Relaxed structures: Au5AsS4

In Au5AsS4, every As atom was replaced by Sc, Sb or La. Each began in the structure of Au5AsS4, and the atoms and the lattice relaxed within its symmetry.

Au5AsS4 (P-1), unstable to distortion according to a learned potential, relaxed in r2SCAN (VASP):
{"group": "P-1", "cell": {"a": 3.839, "b": 7.383, "c": 7.72, "alpha": 107.96, "beta": 94.35, "gamma": 95.92}, "sites": [["As", "1a", 0, 0, 0], ["Au", "1b", 0, 0, 0.5], ["Au", "2i", 0.2115, 0.4767, 0.82], ["Au", "2i", 0.4554, 0.6879, 0.4914], ["S", "2i", 0.1354, 0.8114, 0.2212], ["S", "2i", 0.431, 0.7769, 0.8112]]}

Au5AsS4 (P-1), unstable to distortion according to a learned potential, relaxed in PBEsol (GPAW):
{"group": "P-1", "cell": {"a": 3.646, "b": 7.415, "c": 7.688, "alpha": 108.26, "beta": 93.73, "gamma": 97.22}, "sites": [["As", "1a", 0, 0, 0], ["Au", "1b", 0, 0, 0.5], ["Au", "2i", 0.1982, 0.4741, 0.8301], ["Au", "2i", 0.4237, 0.6769, 0.4806], ["S", "2i", 0.1653, 0.8226, 0.2183], ["S", "2i", 0.4177, 0.7738, 0.8072]]}

Au5ScS4 (P-1), relaxed in PBEsol (GPAW):
{"group": "P-1", "cell": {"a": 3.988, "b": 7.137, "c": 7.463, "alpha": 105.39, "beta": 94.88, "gamma": 92.47}, "sites": [["Au", "1b", 0, 0, 0.5], ["Au", "2i", 0.2255, 0.4881, 0.8256], ["Au", "2i", 0.4698, 0.6984, 0.4943], ["S", "2i", 0.1362, 0.7886, 0.2238], ["S", "2i", 0.4684, 0.7894, 0.8236], ["Sc", "1a", 0, 0, 0]]}

Au5SbS4 (P-1), unstable to distortion according to a learned potential, relaxed in PBEsol (GPAW):
{"group": "P-1", "cell": {"a": 3.965, "b": 7.291, "c": 7.671, "alpha": 106.6, "beta": 91.65, "gamma": 94.91}, "sites": [["Au", "1b", 0, 0, 0.5], ["Au", "2i", 0.1721, 0.4728, 0.8203], ["Au", "2i", 0.4631, 0.6927, 0.4876], ["S", "2i", 0.1939, 0.8054, 0.2328], ["S", "2i", 0.4514, 0.7616, 0.8069], ["Sb", "1a", 0, 0, 0]]}

Au5LaS4 (P-1), relaxed in PBEsol (GPAW):
{"group": "P-1", "cell": {"a": 4.431, "b": 6.849, "c": 7.514, "alpha": 77.01, "beta": 85.79, "gamma": 86.49}, "sites": [["Au", "1b", 0, 0, 0.5], ["Au", "2i", 0.1534, 0.5168, 0.8091], ["Au", "2i", 0.4597, 0.2798, 0.5093], ["La", "1a", 0, 0, 0], ["S", "2i", 0.2167, 0.2263, 0.2484], ["S", "2i", 0.4952, 0.7537, 0.1769]]}

Au5ScS4 (P-1), held on the lattice of Au5AsS4, relaxed in r2SCAN (VASP):
{"group": "P-1", "cell": {"a": 3.842, "b": 7.377, "c": 7.718, "alpha": 107.91, "beta": 94.36, "gamma": 95.89}, "sites": [["Au", "1b", 0, 0, 0.5], ["Au", "2i", 0.2083, 0.4832, 0.8164], ["Au", "2i", 0.4546, 0.6885, 0.4895], ["S", "2i", 0.1243, 0.8062, 0.2202], ["S", "2i", 0.4385, 0.7828, 0.811], ["Sc", "1a", 0, 0, 0]]}

Au5ScS4 (P-1), held on the lattice of Au5AsS4, relaxed in PBEsol (GPAW):
{"group": "P-1", "cell": {"a": 3.644, "b": 7.416, "c": 7.687, "alpha": 108.26, "beta": 93.7, "gamma": 97.18}, "sites": [["Au", "1b", 0, 0, 0.5], ["Au", "2i", 0.19, 0.4813, 0.8268], ["Au", "2i", 0.4328, 0.6779, 0.4802], ["S", "2i", 0.1615, 0.8159, 0.2187], ["S", "2i", 0.4267, 0.7789, 0.8063], ["Sc", "1a", 0, 0, 0]]}
